PtGaAl2 (Cmcm)

This crystal was built from CoGaAl2 (Cmcm) by replacing Co by Pt.

How was it computed?
The DFT code relaxed the cell in r2SCAN, with the DFT code's soft PAW datasets, plane waves to 500 eV, Gaussian smearing of 0.1 eV. A copy was also relaxed with PBEsol.

Computing times, on virtual CPUs of a shared AMD EPYC server
Method | k-points | One run
r2SCAN | 14×14×5 | 2 min on 1 CPU
PBEsol | 14×14×5 | 49 s on 1 CPU
r2SCAN+rVV10 | 14×14×5 | 65 s on 1 CPU
HSE06 | 11×11×4 | 60 s on 8 CPUs
One run is the wall time to compute the 8-atom cell from scratch, at fixed geometry with those k-points, plus any analysis of its bands, orbitals and charges, which differs between methods.

The cell's proportions changed by 24% as it relaxed. The resistivity is only the part that phonons cause in a perfect, ordered crystal, by the Boltzmann equation with harmonic phonons and no thermal expansion. In tests, half of 74 compounds measured 1.1 to 2 times r2SCAN's value, or 1.2 to 2.1 times PBEsol's, in part from their defects. A quarter measured more, carbides often several times as much, and a few about a third less than was computed. Spin-orbit coupling is left out, and can matter with Pt: in tests with Ta, W, Re, Ir and Pt, leaving it out put the resistivity 4 to 36% low. The mean over directions is the inverse of the mean conductivity, and is near a polycrystal's value.

Where are the atoms?
The crystal is orthorhombic (Cmcm). Its primitive cell in extended XYZ format, in Å:
8
Lattice="1.8829 -4.4553 0 1.8829 4.4553 0 0 0 7.8609" pbc="T T T"
Al 1.883 -1.258 4.276
Al 1.883 1.258 3.584
Al 1.883 1.258 0.346
Al 1.883 -1.258 7.515
Pt 1.883 -2.49 1.965
Pt 1.883 2.49 5.896
Ga 1.883 3.871 1.965
Ga 1.883 -3.871 5.896

What is known of its stability?
At 0 K, PBEsol finds no imaginary vibration in a supercell of 400 atoms, though the machine-learned potential SevenNet-l3i5 finds a vibration that is very soft or unstable.

What does the calculation predict?
Property | r2SCAN | PBEsol
Formation energy (eV/atom) | −0.578 | −0.565
Volume per atom (Å³) | 16.49 | 16.36
Resistivity from phonons at 300 K (mean over directions), in μΩ cm | n/a | 18.2
Bulk modulus (GPa) | n/a | 121

It has no band gap in r2SCAN. It has none in HSE06 either.